Relaxed structures from a DFT study of interstitial Ar in SnO2 (P42/mnm)

They can include metastable forms and reference structures, such as a clean host or a free molecule. Learned potentials proposed many of the starting structures, and made any amorphous part.

A periodic cell (ArO48Sn24), relaxed in r2SCAN:
73
Lattice="9.5187 0 0 0 9.5187 0 0 0 9.6027" pbc="T T T"
Ar 2.392 0.008 0.787
O 8.582 0.94 1.63
O 4.223 1.253 1.636
Sn 7.115 2.389 1.605
Sn 2.432 2.538 1.597
O 5.7 3.848 1.581
O 0.983 3.962 1.621
O 3.794 5.563 1.619
O 8.597 5.679 1.58
Sn 2.346 6.989 1.595
Sn 7.181 7.136 1.605
O 0.561 8.276 1.634
O 5.714 8.585 1.628
O 1.499 1.428 3.113
O 3.28 8.098 3.114
Sn 4.796 0.045 3.198
O 6.321 1.424 3.249
O 8.078 3.321 3.184
Sn 4.796 4.745 3.207
Sn 9.5 4.785 3.207
O 6.218 6.207 3.184
O 7.979 8.099 3.248
Sn 9.501 9.48 3.199
O 3.293 3.349 3.255
O 1.486 6.178 3.254
O 3.815 0.925 4.784
O 8.66 0.937 4.811
Sn 2.34 2.357 4.782
Sn 7.201 2.384 4.807
O 0.901 3.822 4.793
O 5.72 3.823 4.788
O 3.877 5.704 4.794
O 8.576 5.705 4.789
Sn 7.093 7.142 4.806
Sn 2.437 7.169 4.781
O 0.965 8.602 4.784
O 5.637 8.59 4.81
Sn 4.743 0.05 6.399
O 1.465 1.431 6.398
O 6.205 1.495 6.389
O 3.323 3.247 6.371
O 8.093 3.332 6.393
Sn 4.767 4.708 6.377
Sn 0.012 4.817 6.375
O 6.204 6.193 6.394
O 1.454 6.279 6.371
O 8.092 8.029 6.388
O 3.313 8.093 6.398
Sn 0.035 9.473 6.399
O 8.558 0.904 7.926
O 0.972 3.936 7.932
O 3.807 5.591 7.933
O 5.738 8.618 7.927
Sn 2.347 2.409 7.985
Sn 7.17 2.412 7.976
O 5.708 3.834 7.997
O 8.589 5.688 7.996
Sn 2.429 7.116 7.986
Sn 7.129 7.111 7.976
O 3.813 0.89 8.068
O 0.966 8.636 8.068
O 1.134 1.838 9.548
O 3.638 7.689 9.55
Sn 9.371 0.048 9.586
O 6.345 1.411 9.561
O 3.327 3.323 9.554
O 8.067 3.314 9.601
Sn 0.006 4.728 9.574
Sn 4.773 4.795 9.574
O 1.449 6.2 9.554
O 6.229 6.212 9.601
O 7.953 8.113 9.561
Sn 4.925 9.478 9.586

A periodic cell (ArO48Sn24, charge +2), relaxed in r2SCAN:
73
Lattice="9.5187 0 0 0 9.5187 0 0 0 9.6027" pbc="T T T"
Ar 2.375 0.009 0
Sn 5.06 0.065 0
O 6.447 1.444 0
O 1.336 1.57 -0.001
O 3.268 3.358 0
O 8.046 3.365 0
Sn 4.763 4.779 0
Sn 9.506 4.76 0
O 1.481 6.182 0
O 6.223 6.174 0
O 3.414 7.966 0.001
O 7.833 8.082 0
Sn 9.21 9.474 0
O 8.614 0.982 1.629
O 4.014 1.08 1.57
Sn 7.159 2.449 1.635
O 0.922 3.846 1.609
O 5.636 3.815 1.603
O 3.827 5.691 1.608
O 8.634 5.721 1.603
Sn 7.112 7.085 1.637
O 0.738 8.458 1.572
O 5.658 8.555 1.629
Sn 2.468 2.517 1.672
Sn 2.28 7.019 1.675
O 1.531 1.404 3.133
O 3.22 8.133 3.134
Sn 4.751 0.029 3.202
O 6.26 1.431 3.201
O 8.036 3.348 3.219
Sn 4.774 4.779 3.224
Sn 9.494 4.759 3.225
O 6.232 6.188 3.22
O 8.011 8.104 3.202
Sn 0 9.509 3.201
O 3.287 3.378 3.279
O 1.463 6.159 3.282
O 3.832 0.945 4.801
O 8.667 0.976 4.802
Sn 2.336 2.344 4.801
Sn 7.138 2.365 4.801
O 0.862 3.761 4.801
O 5.675 3.819 4.802
O 8.591 5.717 4.801
O 3.888 5.775 4.802
Sn 2.416 7.194 4.802
Sn 7.129 7.171 4.802
O 0.92 8.594 4.801
O 5.602 8.56 4.801
O 3.287 3.378 6.323
O 1.462 6.159 6.322
Sn 4.751 0.029 6.401
O 6.26 1.432 6.402
O 8.036 3.348 6.383
Sn 4.774 4.779 6.379
Sn 9.494 4.759 6.378
O 6.232 6.188 6.384
O 8.011 8.104 6.401
Sn 0.001 9.508 6.402
O 1.531 1.404 6.469
O 3.221 8.133 6.47
Sn 2.469 2.517 7.931
Sn 2.28 7.019 7.928
O 8.614 0.982 7.974
O 4.014 1.079 8.032
Sn 7.159 2.449 7.968
O 0.922 3.846 7.994
O 5.636 3.815 8.001
O 3.827 5.691 7.995
O 8.633 5.72 8
Sn 7.112 7.086 7.966
O 0.739 8.458 8.032
O 5.658 8.555 7.975

A periodic cell (ArO48Sn24, charge +1, atomic moments summing to 1 μB), relaxed in r2SCAN:
73
Lattice="9.5187 0 0 0 9.5187 0 0 0 9.6027" pbc="T T T"
Ar 2.376 0.012 0
Sn 5.002 0.023 0
O 6.381 1.45 0
O 1.139 1.816 -0.001
O 3.296 3.326 0
O 8.069 3.337 0
Sn 4.757 4.776 0
Sn 9.511 4.764 0
O 1.455 6.213 0
O 6.2 6.2 0
O 3.611 7.724 0.001
O 7.889 8.086 0
Sn 9.269 9.515 0
O 8.566 0.941 1.645
O 4.005 1.076 1.589
Sn 7.151 2.433 1.627
Sn 2.414 2.492 1.639
O 5.668 3.829 1.597
O 0.952 3.922 1.629
O 3.797 5.616 1.631
O 8.602 5.708 1.599
Sn 2.337 7.048 1.64
Sn 7.117 7.101 1.627
O 0.746 8.462 1.589
O 5.703 8.596 1.645
O 1.492 1.411 3.139
O 3.258 8.125 3.141
Sn 4.759 0.046 3.205
O 6.253 1.46 3.219
O 8.064 3.345 3.207
Sn 4.765 4.743 3.221
Sn 9.505 4.793 3.221
O 6.205 6.191 3.208
O 8.017 8.074 3.218
Sn 9.51 9.488 3.205
O 3.286 3.33 3.261
O 1.465 6.207 3.26
O 3.812 0.936 4.801
O 8.656 0.957 4.801
Sn 2.325 2.346 4.801
Sn 7.174 2.384 4.801
O 0.877 3.797 4.801
O 5.691 3.821 4.801
O 3.874 5.739 4.802
O 8.579 5.716 4.801
Sn 2.425 7.189 4.802
Sn 7.098 7.153 4.802
O 0.939 8.6 4.801
O 5.614 8.578 4.802
O 3.286 3.331 6.342
O 1.465 6.207 6.343
Sn 4.759 0.046 6.397
O 6.252 1.461 6.384
O 8.065 3.344 6.396
Sn 4.765 4.743 6.382
Sn 9.505 4.793 6.382
O 6.206 6.191 6.395
O 8.016 8.075 6.385
Sn 9.511 9.487 6.397
O 1.492 1.411 6.464
O 3.258 8.125 6.463
O 8.566 0.94 7.957
O 4.004 1.075 8.013
Sn 7.151 2.433 7.975
Sn 2.414 2.492 7.963
O 5.667 3.829 8.006
O 0.953 3.923 7.974
O 3.798 5.617 7.973
O 8.602 5.708 8.005
Sn 2.338 7.048 7.964
Sn 7.117 7.101 7.976
O 0.746 8.461 8.015
O 5.703 8.595 7.958

A periodic cell (ArO48Sn24, charge +2), relaxed in r2SCAN:
73
Lattice="9.5187 0 0 0 9.5187 0 0 0 9.6027" pbc="T T T"
O 6.192 1.44 0.039
Sn 4.719 4.753 0.03
O 6.11 6.184 0.048
O 1.362 6.311 0.035
O 7.887 7.846 0.034
O 3.37 7.981 0.035
Sn 9.264 9.175 0.019
O 8.014 3.341 0.051
Sn 9.444 4.86 0.05
Sn 4.797 9.455 0.07
Ar 0.746 1.894 0.195
O 8.422 0.757 1.604
O 3.804 0.95 1.604
Sn 7.083 2.361 1.645
O 5.573 3.781 1.647
O 1.036 3.973 1.639
Sn 2.365 7.134 1.641
O 0.947 8.666 1.568
O 3.745 5.602 1.656
O 8.52 5.66 1.665
Sn 7.029 7.065 1.685
O 5.665 8.586 1.678
Sn 2.619 2.594 1.769
O 1.434 1.53 3.118
Sn 4.713 0.018 3.237
Sn 9.492 0.013 3.206
O 8.087 3.259 3.201
Sn 9.513 4.764 3.236
O 1.38 6.292 3.242
O 8.09 8.014 3.202
O 3.281 8.073 3.219
O 6.147 1.482 3.256
Sn 4.768 4.802 3.275
O 6.176 6.226 3.281
O 3.376 3.326 3.409
O 3.757 0.874 4.848
O 8.557 0.915 4.809
Sn 2.274 2.309 4.815
Sn 7.129 2.392 4.833
O 0.92 3.864 4.832
O 5.734 3.885 4.84
O 3.807 5.729 4.839
O 8.538 5.66 4.82
Sn 2.345 7.173 4.836
Sn 7.175 7.175 4.825
O 5.694 8.591 4.784
O 0.943 8.69 4.83
O 3.36 3.3 6.287
Sn 9.471 0.024 6.438
O 6.195 1.444 6.43
O 1.309 1.593 6.431
Sn 4.757 4.786 6.4
Sn 9.466 4.791 6.409
O 6.157 6.24 6.375
O 1.398 6.258 6.425
Sn 4.805 9.453 6.375
O 8.076 3.267 6.457
O 3.277 8.096 6.461
O 8.034 8.053 6.457
Sn 2.398 2.67 7.855
O 4.099 1.069 8.016
Sn 7.098 2.38 8.04
O 5.638 3.836 8.02
O 0.9 3.958 8.046
O 3.733 5.6 8.014
O 8.509 5.666 8.016
Sn 7.017 7.045 7.992
Sn 2.356 7.145 8.03
O 0.83 8.55 8.042
O 5.657 8.56 8.028
O 8.505 0.839 8.085
O 2.697 0.788 8.518
O 3.248 3.294 9.595

A periodic cell (ArO48Sn24, charge +2), relaxed in r2SCAN:
73
Lattice="9.5187 0 0 0 9.5187 0 0 0 9.6027" pbc="T T T"
Sn 0.011 0.043 0.019
O 6.297 1.396 0.036
O 1.509 1.462 0.018
O 3.282 3.409 0.027
O 3.302 8.1 0.041
O 8.011 8.159 0.037
O 3.777 1.03 1.389
Sn 7.212 2.517 1.478
O 8.66 1.024 1.64
Sn 2.312 2.521 1.597
O 0.802 3.829 1.61
O 5.737 3.897 1.593
O 3.872 5.733 1.617
O 8.605 5.702 1.6
Sn 2.316 7.067 1.573
Sn 7.159 7.145 1.613
O 0.902 8.565 1.585
O 5.582 8.53 1.665
O 4.857 1.488 2.318
O 1.614 1.4 3.182
O 7.984 3.314 3.188
O 3.209 3.438 3.215
Sn 4.775 4.772 3.207
Sn 9.501 4.791 3.217
O 1.458 6.162 3.229
O 6.257 6.206 3.213
O 3.063 8.047 3.189
O 8.138 8.039 3.236
Sn 0.132 9.513 3.222
Sn 4.536 9.262 3.296
Ar 6.826 0.724 3.502
O 3.882 0.936 4.821
Sn 2.397 2.398 4.822
O 0.833 3.764 4.819
O 5.711 3.788 4.79
O 8.586 5.619 4.846
O 3.895 5.727 4.809
Sn 7.166 7.099 4.83
O 5.558 8.426 4.841
O 0.927 8.564 4.845
O 8.863 1.147 4.861
Sn 2.359 7.087 4.852
Sn 7.408 2.671 4.998
O 6.344 1.465 6.326
Sn 0.056 0.031 6.439
Sn 4.786 0.035 6.41
O 1.573 1.428 6.45
O 3.31 3.358 6.396
Sn 4.788 4.779 6.415
O 1.521 6.206 6.445
O 6.296 6.164 6.435
O 3.284 8.12 6.404
O 8.054 8.135 6.374
Sn 0.1 4.803 6.46
O 8.095 3.471 6.628
O 3.959 0.985 8.023
O 8.63 0.969 8.017
Sn 7.101 2.338 8.023
Sn 2.447 2.402 8.029
O 0.969 3.84 8.036
O 5.637 3.783 8.021
O 3.886 5.751 7.997
O 8.701 5.803 8.013
Sn 2.425 7.196 8.019
Sn 7.199 7.167 8.004
O 0.912 8.583 8.039
O 5.725 8.59 7.959
O 8.062 3.384 9.518
Sn 0.008 4.804 9.581
Sn 4.774 4.818 9.595
O 1.5 6.187 9.575
O 6.251 6.243 9.595
Sn 4.848 9.44 9.564

A periodic cell (ArO48Sn24, charge +1, atomic moments summing to 0.9 μB), relaxed in r2SCAN:
73
Lattice="9.5187 0 0 0 9.5187 0 0 0 9.6027" pbc="T T T"
O 6.173 1.472 0.035
O 3.336 3.281 0.034
O 3.789 0.855 1.639
O 8.655 0.95 1.57
Sn 2.308 2.355 1.56
Sn 7.194 2.39 1.569
O 0.851 3.798 1.572
O 5.724 3.904 1.641
O 3.838 5.718 1.551
O 8.585 5.679 1.603
Sn 2.326 7.111 1.577
Sn 7.187 7.163 1.575
O 0.924 8.592 1.602
O 5.672 8.554 1.551
O 6.537 1.151 3.188
O 1.446 1.446 3.18
O 8.066 3.301 3.182
O 2.941 3.617 3.183
Sn 0 4.759 3.198
Sn 4.775 4.997 3.195
O 1.437 6.193 3.207
O 6.206 6.372 3.186
O 3.307 7.91 3.187
O 8.073 8.076 3.208
Sn 4.745 9.289 3.196
Sn 9.503 9.511 3.197
Ar 4.733 2.391 3.513
O 3.598 0.655 4.814
O 8.686 0.967 4.829
Sn 2.229 2.314 4.843
Sn 7.27 2.434 4.84
O 0.818 3.784 4.831
O 5.915 4.099 4.81
O 3.824 5.705 4.833
O 8.586 5.677 4.8
Sn 2.337 7.135 4.828
Sn 7.172 7.139 4.83
O 0.921 8.595 4.8
O 5.686 8.567 4.837
O 6.157 1.503 6.319
O 3.351 3.248 6.314
Sn 4.795 4.766 6.398
Sn 9.494 4.778 6.425
O 1.434 6.2 6.406
O 6.196 6.272 6.434
O 3.313 7.998 6.434
O 8.076 8.067 6.407
Sn 0.007 9.492 6.426
Sn 4.715 9.504 6.402
O 1.416 1.458 6.477
O 8.091 3.29 6.476
O 3.834 0.947 7.999
O 8.549 0.887 8.002
Sn 7.093 2.329 7.998
Sn 2.414 2.425 7.997
O 5.671 3.806 7.997
O 0.958 3.866 8.003
O 3.814 5.62 8.003
O 8.575 5.702 8.006
Sn 2.378 7.097 8.01
Sn 7.127 7.174 8.01
O 0.932 8.568 8.004
O 5.694 8.65 8.006
Sn 4.717 0.002 9.601
O 1.462 1.451 9.557
O 8.043 3.3 9.563
Sn 4.793 4.751 9.6
Sn 9.482 4.755 9.585
O 1.428 6.19 9.598
O 6.228 6.222 9.597
O 3.28 8.05 9.597
O 8.082 8.078 9.596
Sn 0.025 9.514 9.582

A periodic cell (ArO48Sn24), relaxed in r2SCAN:
73
Lattice="9.5187 0 0 0 9.5187 0 0 0 9.6027" pbc="T T T"
Sn 4.767 0.075 0.02
O 6.21 1.537 0.027
O 3.321 3.29 0.006
O 1.444 6.272 0.008
O 8.077 8.024 0.025
Sn 0.002 9.484 0.02
O 3.814 0.964 1.604
O 8.63 0.964 1.601
Sn 2.33 2.402 1.587
Sn 7.192 2.433 1.611
O 0.876 3.854 1.587
O 5.723 3.866 1.605
O 3.893 5.711 1.585
O 8.564 5.694 1.605
Sn 7.096 7.13 1.611
Sn 2.44 7.164 1.587
O 0.957 8.602 1.605
O 5.659 8.599 1.601
O 6.236 1.454 3.141
O 3.23 3.346 3.147
O 1.538 6.222 3.146
O 8.05 8.114 3.141
Sn 4.746 0.05 3.187
O 1.453 1.462 3.204
Sn 4.745 4.736 3.195
Sn 0.027 4.825 3.2
O 3.321 8.104 3.205
Sn 0.029 9.516 3.188
O 8.033 3.368 3.28
O 6.253 6.197 3.282
O 8.546 0.823 4.767
O 3.838 0.939 4.814
Sn 7.109 2.265 4.796
Sn 2.415 2.385 4.784
O 5.353 3.567 4.763
O 0.965 3.842 4.756
O 3.811 5.716 4.756
O 8.936 5.987 4.769
Sn 2.358 7.177 4.782
Sn 7.175 7.3 4.794
O 0.934 8.621 4.811
O 5.745 8.745 4.765
Ar 7.142 4.786 5.764
Sn 0.002 0.053 6.414
O 1.469 1.461 6.395
O 6.208 1.465 6.435
O 8.419 2.917 6.441
O 3.186 3.369 6.428
Sn 0.179 4.727 6.402
Sn 4.59 4.83 6.407
O 1.585 6.19 6.424
O 5.857 6.658 6.444
O 3.299 8.099 6.396
O 8.085 8.09 6.431
Sn 4.771 9.503 6.418
O 5.695 3.879 7.935
O 8.593 5.686 7.934
O 3.832 0.949 7.997
Sn 2.369 2.366 8.019
Sn 7.181 2.366 8.011
Sn 2.397 7.192 8.019
Sn 7.104 7.194 8.009
O 0.936 8.611 7.997
O 8.552 0.835 8.063
O 0.979 3.875 8.068
O 3.786 5.684 8.068
O 5.74 8.729 8.067
O 1.438 1.451 9.601
O 8.07 3.351 9.59
Sn 4.785 4.732 9.596
Sn 9.499 4.828 9.594
O 6.217 6.212 9.592
O 3.329 8.112 9.599

A periodic cell (ArO96Sn48), relaxed in r2SCAN:
145
Lattice="-9.5187 -9.5187 0 9.5187 -9.5187 0 0 -9.5187 9.6027" pbc="T T T"
O 6.216 -12.826 0.01
O -1.472 -10.961 0.003
Sn -0.003 -9.511 0.002
Sn 4.761 -9.527 0.002
O 6.23 -8.077 0.003
O -1.457 -6.211 0.01
Ar -7.135 -9.517 0.797
O -0.955 -18.11 1.633
Sn -2.391 -16.64 1.603
Sn 2.411 -16.508 1.606
O -3.831 -15.201 1.589
O 0.957 -15.099 1.633
O -5.716 -13.458 1.633
O -0.929 -13.357 1.589
O 3.821 -13.371 1.596
Sn -7.169 -12.047 1.606
Sn -2.369 -11.918 1.603
Sn 2.371 -11.901 1.597
Sn 7.15 -11.887 1.614
O -8.96 -10.769 1.645
O -3.804 -10.448 1.633
O 0.918 -10.446 1.6
O 5.676 -10.448 1.605
O -0.917 -8.59 1.605
O 3.84 -8.592 1.601
O -5.313 -8.266 1.647
Sn -2.391 -7.152 1.613
Sn 2.387 -7.138 1.597
O -3.829 -5.681 1.603
O 0.938 -5.668 1.596
O -0.93 -3.838 1.604
O 1.489 -17.611 3.13
O -6.248 -10.945 3.131
Sn -0.025 -19.082 3.205
O -3.311 -17.573 3.204
O -6.207 -15.755 3.213
O -1.455 -15.722 3.199
O 3.278 -15.672 3.245
Sn -4.742 -14.311 3.215
Sn 4.771 -14.266 3.204
Sn -0.018 -14.246 3.215
O -8.038 -12.884 3.244
O -3.304 -12.836 3.199
O 1.448 -12.803 3.214
O 6.207 -12.826 3.198
O -1.449 -10.984 3.204
O 3.306 -10.975 3.195
Sn -4.734 -9.475 3.206
Sn 0 -9.52 3.204
Sn 4.759 -9.519 3.205
O 1.453 -8.064 3.195
O -1.448 -6.212 3.198
Sn -0.011 -4.772 3.205
O -1.554 -20.454 3.251
O -3.204 -8.104 3.251
O 0.94 -19.957 4.795
O -0.906 -18.107 4.797
O 3.819 -18.118 4.795
Sn -2.368 -16.664 4.798
Sn 2.349 -16.68 4.792
O -3.827 -15.214 4.813
O 0.909 -15.208 4.798
O 5.7 -15.213 4.788
O -5.669 -13.349 4.798
O -0.933 -13.343 4.813
O 3.849 -13.344 4.806
O 8.578 -13.344 4.788
Sn -7.109 -11.877 4.792
Sn -2.392 -11.894 4.798
Sn 2.394 -11.896 4.802
Sn 7.097 -11.903 4.818
O -3.853 -10.45 4.797
O 0.937 -10.448 4.803
O 5.651 -10.44 4.823
O -0.893 -8.598 4.823
O 3.822 -8.591 4.803
Sn -2.338 -7.135 4.819
Sn 2.365 -7.143 4.803
O 0.911 -5.695 4.806
Sn -0.004 -23.755 6.384
O 1.458 -22.309 6.379
O -1.444 -20.507 6.396
O 3.309 -20.481 6.399
Sn 0.003 -19.053 6.399
Sn -4.781 -19.008 6.411
Sn 4.756 -19.023 6.4
O -3.31 -17.567 6.404
O 1.45 -17.595 6.399
O 6.203 -17.568 6.396
O -6.208 -15.753 6.405
O 3.301 -15.767 6.379
O -1.444 -15.725 6.389
O 8.074 -15.718 6.415
Sn -4.765 -14.291 6.404
Sn 0.005 -14.266 6.404
Sn 4.763 -14.321 6.384
O -3.316 -12.831 6.389
O 1.448 -12.804 6.405
O 6.204 -12.839 6.415
O -1.45 -10.99 6.404
O 3.3 -10.96 6.407
Sn 0.021 -9.549 6.41
O 1.459 -8.078 6.407
O 0.966 -24.621 7.951
O -0.928 -22.866 8.004
O 3.843 -22.867 7.998
Sn -2.367 -21.429 7.997
Sn 2.379 -21.417 7.997
O 0.924 -19.964 8.007
O 5.663 -19.969 7.989
O -3.773 -19.936 7.957
O -0.904 -18.106 7.988
O 3.834 -18.112 8.007
O 8.531 -18.14 7.957
Sn 2.379 -16.658 7.998
Sn -7.183 -16.633 7.997
Sn -2.347 -16.64 7.987
Sn 7.126 -16.647 7.998
O -3.822 -15.203 8.003
O 0.916 -15.209 7.998
O 5.687 -15.21 8.004
O 3.794 -13.455 7.951
O -0.937 -13.354 8.003
Sn -2.412 -11.915 7.987
Sn 2.423 -11.924 7.997
O -5.713 -18.148 8.072
O 0.955 -10.408 8.071
O 1.125 -26.732 9.556
O -1.458 -25.248 9.598
Sn 0.012 -23.809 9.588
O -3.302 -22.347 9.598
O 1.45 -22.333 9.597
O -5.886 -20.863 9.557
O 3.306 -20.499 9.602
O 7.963 -20.462 9.57
Sn -4.608 -19.069 9.597
Sn 9.371 -19.006 9.596
O -3.2 -17.614 9.569
O 1.452 -17.577 9.602
O -6.209 -15.705 9.57
O 3.309 -15.742 9.597
Sn -4.741 -14.267 9.599
Sn -0.019 -14.289 9.599
Sn 4.747 -14.267 9.589
O 1.451 -12.853 9.57

A periodic cell (ArO96Sn48, charge +2), relaxed in r2SCAN:
145
Lattice="-9.5187 -9.5187 0 9.5187 -9.5187 0 0 -9.5187 9.6027" pbc="T T T"
O -1.453 -15.717 0.014
Sn -4.754 -14.278 0.003
Sn -0.043 -14.183 0.024
O -3.305 -12.819 0.012
O -6.141 -11.014 0.006
O -1.465 -10.983 0.009
Sn -4.685 -9.565 0.045
Sn -0.008 -9.521 0
O -3.295 -8.073 0.014
O -1.488 -6.202 0.004
O 1.402 -3.245 0.005
Ar 0.792 -17.162 0.166
O -8.555 -10.38 1.535
O -1.06 -18.279 1.568
Sn -2.416 -16.684 1.599
O -3.829 -15.203 1.596
O 1.05 -15.095 1.628
O -5.69 -13.363 1.597
O -0.933 -13.354 1.639
O 3.779 -13.428 1.628
Sn 7.048 -11.979 1.639
Sn -7.123 -11.904 1.596
Sn -2.383 -11.903 1.613
Sn 2.371 -11.907 1.613
O 0.921 -10.451 1.594
O 5.665 -10.47 1.596
O -5.688 -8.568 1.594
O -0.942 -8.6 1.598
O 3.825 -8.599 1.577
Sn -2.386 -7.138 1.612
Sn 2.378 -7.132 1.571
O -3.923 -5.738 1.621
O 0.927 -5.67 1.583
O -0.97 -3.862 1.601
O -3.825 -10.439 1.651
Sn 2.638 -16.455 1.781
O 1.476 -17.511 3.148
O 1.432 -8.073 3.142
O -1.428 -20.536 3.174
Sn 0.004 -19.026 3.182
O -3.323 -17.58 3.209
O -1.4 -15.79 3.163
O -6.211 -15.748 3.171
Sn -4.759 -14.282 3.188
Sn 0.01 -14.28 3.225
O -8.09 -12.789 3.182
O -3.308 -12.818 3.202
O 1.438 -12.799 3.23
O 6.207 -12.829 3.247
O -6.23 -10.953 3.188
O -1.445 -10.976 3.194
O 3.308 -10.985 3.202
Sn -4.768 -9.514 3.233
Sn -0.009 -9.525 3.189
Sn 4.739 -9.512 3.172
O -3.332 -8.049 3.214
O -1.465 -6.212 3.205
Sn 0.004 -4.761 3.183
Sn 4.79 -14.237 3.255
O 3.392 -15.693 3.407
O 5.709 -10.46 4.741
Sn 2.343 -7.175 4.71
Sn -2.345 -21.405 4.81
O 0.939 -19.929 4.783
O -0.91 -18.114 4.786
O 3.797 -18.134 4.82
Sn -2.363 -16.657 4.791
Sn 7.135 -16.659 4.81
O -8.584 -15.177 4.784
O -3.802 -15.194 4.77
O 0.925 -15.207 4.821
O 5.724 -15.171 4.838
O -0.936 -13.366 4.808
O 8.578 -13.361 4.779
O -5.692 -13.349 4.772
O 3.846 -13.311 4.838
Sn -7.147 -11.895 4.791
Sn -2.361 -11.879 4.782
Sn 2.372 -11.878 4.816
O -3.835 -10.441 4.811
O 0.934 -10.405 4.816
O -0.944 -8.605 4.793
O 3.814 -8.63 4.796
Sn 2.334 -16.694 4.872
O -6.143 -15.726 6.233
Sn -4.688 -19.106 6.333
O -3.329 -12.828 6.343
Sn -0.039 -23.771 6.371
O 1.426 -22.329 6.384
O -1.456 -20.484 6.406
O 3.309 -20.516 6.399
Sn -0.008 -19.043 6.407
Sn 4.753 -19.044 6.41
O -3.296 -17.6 6.389
O 1.427 -17.589 6.445
O 6.209 -17.588 6.408
O 8.093 -15.767 6.425
O -1.458 -15.739 6.4
O 3.304 -15.74 6.42
Sn -4.732 -14.262 6.353
Sn 0 -14.274 6.411
Sn 4.757 -14.275 6.418
O 1.451 -12.804 6.414
O 6.213 -12.805 6.401
O -1.468 -10.99 6.418
O 3.286 -10.923 6.432
Sn -0.016 -9.496 6.4
O 1.377 -7.939 6.351
Sn -7.101 -16.375 7.8
O 0.908 -24.629 8.004
O 3.761 -22.964 7.969
O -0.944 -22.864 7.993
Sn -2.386 -21.42 8.005
Sn 2.368 -21.421 7.991
O -3.833 -19.976 7.998
O 0.916 -19.97 8.004
O 5.668 -19.994 7.998
O -0.942 -18.124 8.006
O 3.824 -18.127 8.004
O -5.397 -17.959 7.972
Sn -2.38 -16.661 8
Sn 7.116 -16.664 8.008
Sn 2.381 -16.65 8.014
O -3.875 -15.229 7.98
O 0.925 -15.187 8.013
O 5.695 -15.19 8.009
O -0.97 -13.38 7.993
O 3.833 -13.352 8.012
Sn -2.475 -11.992 7.953
Sn 2.39 -11.901 8.012
O 0.855 -10.493 8.013
O 8.547 -18.194 8.053
O -6.787 -18.245 8.484
O 6.132 -22.393 9.601
O 1.441 -22.32 9.601
O 3.318 -20.541 9.601
Sn 4.743 -19.06 9.595
O 1.445 -17.579 9.594
O 6.201 -17.596 9.594
O -6.267 -15.757 9.575
O 3.311 -15.729 9.595
Sn -4.787 -14.299 9.597
Sn -0.02 -14.275 9.601
O -1.617 -11.191 9.595
Sn -0.245 -9.882 9.588
